Relaxed structures: Pb2Sn4Se3Te3

In Pb2Sn4Se3Te3, one Pb atom in 4 (next to 2 Se and 4 Te) was replaced by Ga or Bi. All runs used one cell of 24 atoms, in which the atoms and the lattice relaxed.

Pb2Sn4Se3Te3 (P2/m), relaxed in PBE (VASP):
{"group": "P2/m", "cell": {"a": 7.668, "b": 4.44, "c": 10.898, "beta": 90.14}, "sites": [["Pb", "1a", 0, 0, 0], ["Pb", "1e", 0.5, 0.5, 0], ["Se", "1c", 0, 0, 0.5], ["Se", "2n", 0.1664, 0.5, 0.1669], ["Sn", "2m", 0.3157, 0, 0.3313], ["Sn", "2n", 0.1489, 0.5, 0.6584], ["Te", "1h", 0.5, 0.5, 0.5], ["Te", "2m", 0.3329, 0, 0.8191]]}

Pb2Sn4Se3Te3 (P2/m), relaxed in LAK (VASP):
{"group": "P2/m", "cell": {"a": 7.847, "b": 4.534, "c": 11.15, "beta": 90.03}, "sites": [["Pb", "1a", 0, 0, 0], ["Pb", "1e", 0.5, 0.5, 0], ["Se", "1c", 0, 0, 0.5], ["Se", "2n", 0.1668, 0.5, 0.1664], ["Sn", "2m", 0.3177, 0, 0.3315], ["Sn", "2n", 0.152, 0.5, 0.6595], ["Te", "1h", 0.5, 0.5, 0.5], ["Te", "2m", 0.3331, 0, 0.8202]]}

Pb2Sn4Se3Te3 (P2/m), relaxed in rev-vdW-DF2 (CP2K):
{"group": "P2/m", "cell": {"a": 7.721, "b": 4.478, "c": 10.992, "beta": 90.21}, "sites": [["Pb", "1a", 0, 0, 0], ["Pb", "1e", 0.5, 0.5, 0], ["Se", "1c", 0, 0, 0.5], ["Se", "2n", 0.1668, 0.5, 0.1659], ["Sn", "2m", 0.3165, 0, 0.3313], ["Sn", "2n", 0.1497, 0.5, 0.6589], ["Te", "1h", 0.5, 0.5, 0.5], ["Te", "2m", 0.3328, 0, 0.8198]]}

Ga substituting for Pb (next to 2 Se and 4 Te) in Pb2Sn4Se3Te3 (P2/m), 1 in 4, relaxed in PBEsol (GPAW):
{"group": "C2/m", "cell": {"a": 14.873, "b": 8.585, "c": 12.995, "beta": 124.55}, "sites": [["Ga", "2b", 0, 0.5, 0], ["Pb", "2a", 0, 0, 0], ["Pb", "4e", 0.25, 0.25, 0], ["Se", "4h", 0, 0.2443, 0.5], ["Se", "4i", 0.2455, 0.5, 0.1638], ["Se", "4i", 0.2493, 0.5, 0.8324], ["Sn", "4i", 0.003, 0.5, 0.6555], ["Sn", "4i", 0.01, 0, 0.6719], ["Sn", "8j", 0.2422, 0.2471, 0.6694], ["Te", "4i", 0.2483, 0, 0.4977], ["Te", "8j", 0.0068, 0.2601, 0.1748]]}

Ga substituting for Pb (next to 2 Se and 4 Te) in Pb2Sn4Se3Te3 (P2/m), 1 in 4, relaxed in PBE (VASP):
{"group": "C2/m", "cell": {"a": 15.253, "b": 8.738, "c": 13.282, "beta": 124.84}, "sites": [["Ga", "2b", 0, 0.5, 0], ["Pb", "2a", 0, 0, 0], ["Pb", "4e", 0.25, 0.25, 0], ["Se", "4h", 0, 0.2466, 0.5], ["Se", "4i", 0.2495, 0, 0.8328], ["Se", "4i", 0.2498, 0.5, 0.8327], ["Sn", "4i", 0.0025, 0.5, 0.6556], ["Sn", "4i", 0.0094, 0, 0.6711], ["Sn", "8j", 0.2422, 0.2483, 0.669], ["Te", "4i", 0.2499, 0, 0.4992], ["Te", "8j", 0.0066, 0.2579, 0.1756]]}

Ga substituting for Pb (next to 2 Se and 4 Te) in Pb2Sn4Se3Te3 (P2/m), 1 in 4, relaxed in rev-vdW-DF2 (CP2K):
{"group": "C2/m", "cell": {"a": 15.338, "b": 8.818, "c": 13.363, "beta": 124.72}, "sites": [["Ga", "2b", 0, 0.5, 0], ["Pb", "2a", 0, 0, 0], ["Pb", "4e", 0.25, 0.25, 0], ["Se", "4h", 0, 0.2462, 0.5], ["Se", "4i", 0.2486, 0.5, 0.1654], ["Se", "4i", 0.2496, 0, 0.1664], ["Sn", "4i", 0.0021, 0.5, 0.6555], ["Sn", "4i", 0.0099, 0, 0.673], ["Sn", "8j", 0.2427, 0.2479, 0.669], ["Te", "4i", 0.2495, 0, 0.4988], ["Te", "8j", 0.0062, 0.2589, 0.1742]]}

Bi substituting for Pb (next to 2 Se and 4 Te) in Pb2Sn4Se3Te3 (P2/m), 1 in 4, relaxed in PBEsol (GPAW):
{"group": "C2/m", "cell": {"a": 15.023, "b": 8.748, "c": 13.006, "beta": 125.0}, "sites": [["Bi", "2b", 0, 0.5, 0], ["Pb", "2a", 0, 0, 0], ["Pb", "4e", 0.25, 0.25, 0], ["Se", "4h", 0, 0.2459, 0.5], ["Se", "4i", 0.2448, 0.5, 0.1626], ["Se", "4i", 0.2486, 0.5, 0.8317], ["Sn", "4i", 0.0043, 0, 0.6568], ["Sn", "4i", 0.0052, 0.5, 0.6578], ["Sn", "8j", 0.242, 0.2507, 0.6689], ["Te", "4i", 0.2481, 0, 0.498], ["Te", "8j", 0.007, 0.253, 0.1796]]}

Bi substituting for Pb (next to 2 Se and 4 Te) in Pb2Sn4Se3Te3 (P2/m), 1 in 4, relaxed in PBE (VASP):
{"group": "C2/m", "cell": {"a": 15.349, "b": 8.939, "c": 13.233, "beta": 125.11}, "sites": [["Bi", "2b", 0, 0.5, 0], ["Pb", "2a", 0, 0, 0], ["Pb", "4e", 0.25, 0.25, 0], ["Se", "4h", 0, 0.2449, 0.5], ["Se", "4i", 0.2427, 0.5, 0.161], ["Se", "4i", 0.2482, 0.5, 0.8313], ["Sn", "4i", 0.0012, 0, 0.6541], ["Sn", "4i", 0.0069, 0.5, 0.6597], ["Sn", "8j", 0.2425, 0.2498, 0.6696], ["Te", "4i", 0.2479, 0, 0.4976], ["Te", "8j", 0.0066, 0.2541, 0.1782]]}

Bi substituting for Pb (next to 2 Se and 4 Te) in Pb2Sn4Se3Te3 (P2/m), 1 in 4, relaxed in LAK (VASP):
{"group": "C2/m", "cell": {"a": 15.909, "b": 9.347, "c": 13.706, "beta": 125.42}, "sites": [["Bi", "2b", 0, 0.5, 0], ["Pb", "2a", 0, 0, 0], ["Pb", "4e", 0.25, 0.25, 0], ["Se", "4h", 0, 0.2178, 0.5], ["Se", "4i", 0.236, 0.5, 0.1641], ["Se", "4i", 0.2491, 0.5, 0.8489], ["Sn", "4i", 0.011, 0, 0.363], ["Sn", "4i", 0.0338, 0.5, 0.695], ["Sn", "8j", 0.2449, 0.2208, 0.6712], ["Te", "4i", 0.2461, 0, 0.5093], ["Te", "8j", 0.0039, 0.262, 0.1717]]}

Bi substituting for Pb (next to 2 Se and 4 Te) in Pb2Sn4Se3Te3 (P2/m), 1 in 4, relaxed in rev-vdW-DF2 (CP2K):
{"group": "C2/m", "cell": {"a": 15.449, "b": 9.018, "c": 13.335, "beta": 124.99}, "sites": [["Bi", "2b", 0, 0.5, 0], ["Pb", "2a", 0, 0, 0], ["Pb", "4e", 0.25, 0.25, 0], ["Se", "4h", 0, 0.2451, 0.5], ["Se", "4i", 0.2419, 0.5, 0.1598], ["Se", "4i", 0.249, 0.5, 0.8324], ["Sn", "4i", 0.001, 0, 0.6547], ["Sn", "4i", 0.0068, 0.5, 0.6604], ["Sn", "8j", 0.2429, 0.25, 0.6696], ["Te", "4i", 0.2478, 0, 0.4975], ["Te", "8j", 0.0061, 0.2538, 0.1775]]}
